Computed properties of CrCoCl3Br3 (R3)

CrCoCl3Br3 was derived from CrFeCl3Br3 (R3; itself made from FeCl3 by substitution) by replacing Fe by Co.

rev-vdW-DF2: plane-wave DFT (VASP), gave the structure
LDA: plane-wave DFT (Quantum ESPRESSO), at the rev-vdW-DF2 geometry

Computing times, on virtual CPUs of a shared server
Method | k-points | One run
rev-vdW-DF2 (VASP) | 7×7×7 | not given
LDA (Quantum ESPRESSO) | 7×7×7 | 6.2 min on 8 CPUs
One run is the wall time to compute the 8-atom cell from scratch, at fixed geometry with those k-points, plus any analysis of its bands, orbitals and charges, which differs between methods.

The formation energy's elemental references include the Br2 molecule. Bulk CrCoCl3Br3 was computed with one antiparallel order, which can lower its symmetry. At its relaxed geometry under rev-vdW-DF2, the parallel order ends within 15 meV per magnetic atom, so the true order is left open.

The crystal is trigonal (R3). Its primitive cell in JSON:
{"lattice_angstrom": [[3.0185, 1.7427, 5.8172], [-3.0185, 1.7427, 5.8172], [0.0, -3.4855, 5.8172]], "species": ["Cl", "Cl", "Cl", "Cr", "Co", "Br", "Br", "Br"], "fractional": [[0.9142, 0.5637, 0.2938], [0.2938, 0.9142, 0.5637], [0.5637, 0.2938, 0.9142], [0.3296, 0.3296, 0.3296], [0.6646, 0.6646, 0.6646], [0.4275, 0.7393, 0.0674], [0.7393, 0.0674, 0.4275], [0.0674, 0.4275, 0.7393]]}

Property | Method and value
Band gap (eV) | rev-vdW-DF2 gives 0.92, LDA gives 0.80
Formation energy (eV/atom) | rev-vdW-DF2 gives −0.931
Spin moment per atom (μB) | rev-vdW-DF2 gives 0.37, LDA gives 0.37
Volume per atom (Å³) | rev-vdW-DF2 gives 22.95

In rev-vdW-DF2 the valence edge is mainly Cr d, Co d and Br p; the conduction edge is mainly Co d.